AlVC2 (R-3m)

AlVC2 was derived from AlNbC2 (R-3m; itself made from TiNbC2 by substitution) by replacing Nb by V.

The geometry is from PBEsol (420 eV cutoff) under symmetry constraints. Values from the machine-learned potential PET-OMat-S follow a separate relaxation.

Computing times, on virtual CPUs of a shared Intel Xeon (Granite Rapids) server
Method | k-points | One run
PBEsol | 14×14×14 | 24 s on 1 CPU
r2SCAN | 14×14×14 | 44 s on 1 CPU
PET-OMat-S | n/a | under 1 s on 1 CPU
One run is the wall time to compute the 4-atom cell from scratch, at fixed geometry with those k-points, plus any analysis of its bands, orbitals and charges, which differs between methods.

PBEsol: This metal's phonons change too much with the k-mesh or smearing to give. The formation energy's elemental references include diamond-cubic C. The plasma energy is the unscreened one, from the bands' slopes on the Fermi surface, which was sampled on a fine grid of its own, and not on the k-mesh. It is not the plasmon's energy, which is shifted by transitions between bands. Among metals that have been measured, Drude fits to optical data mostly come within 10% of such values for simple and noble metals. They are up to about 40% lower for transition metals and their compounds, and lower still for strongly correlated ones. The mean over directions is a root mean square. The product ρλ of resistivity and mean free path follows from the Fermi surface alone, which was sampled on a fine grid of its own, and not on the k-mesh. It assumes one mean free path λ for all electrons, and gives neither ρ nor λ by itself. The smaller it is, the less resistivity a thin film's or wire's surfaces add. As a guide to real films it is rough: among metals that have been measured, fits to resistivity against thickness match it for some, and are larger for most, at times tenfold. The mean over directions is a harmonic one.

Formation energy (eV/atom): PBEsol gives −0.033, PET-OMat-S gives −0.024
Volume per atom (Å³): PBEsol gives 9.05, PET-OMat-S gives 9.27
Drude plasma energy (mean over directions), in eV: PBEsol gives 4.69
Resistivity times mean free path, ρλ (mean over directions), in 10⁻¹⁶ Ω m²: PBEsol gives 13.0

It has no band gap in PBEsol, and the states at the Fermi level are mainly V d and C p.

At 0 K, PBEsol finds an imaginary vibration in a supercell of 108 atoms, which may only come from too few k-points.

The crystal is trigonal (R-3m). Its primitive cell in fractional coordinates:
a, b, c = 2.931, 2.931, 5.153 Å; α, β, γ = 106.52°, 106.52°, 60°
C 0.7472 0.7472 0.2416
C 0.2528 0.2528 0.7584
Al 0.5 0.5 0.5
V 0 0 0